Relaxed structures: GeGa2Te4

Sheets with different numbers of (0001) layers were taken from layered GeGa2Te4, stacked as in the bulk. Indices refer to the conventional cell of the ordered crystal (R3m). Each sheet stands free in vacuum, and its atoms and in-plane lattice relaxed.

A sheet of GeGa2Te4 (R3m), 1 layer, relaxed in rVV10:
7
Lattice="4.1153 0 0 -2.0577 3.564 0 0 0 23.4443" pbc="T T F"
Te 0 0 6.479
Ga 0 2.376 7.863
Te 2.058 1.188 9.921
Ga 0 0 11.648
Te 0 2.376 13.237
Ge 2.058 1.188 15.429
Te 0 0 16.955

A sheet of GeGa2Te4 (R3m), 2 layers, relaxed in rVV10:
14
Lattice="4.125 0 0 -2.0625 3.5723 0 0 0 36.8529" pbc="T T F"
Te 0 0 6.401
Ga 0 2.382 7.781
Te 2.062 1.191 9.842
Ga 0 0 11.565
Te 0 2.382 13.156
Ge 2.062 1.191 15.352
Te 0 0 16.876
Te 0 2.382 19.971
Ga 2.062 1.191 21.378
Te 0 0 23.391
Ga 0 2.382 25.14
Te 2.062 1.191 26.709
Ge 0 0 28.925
Te 0 2.382 30.442
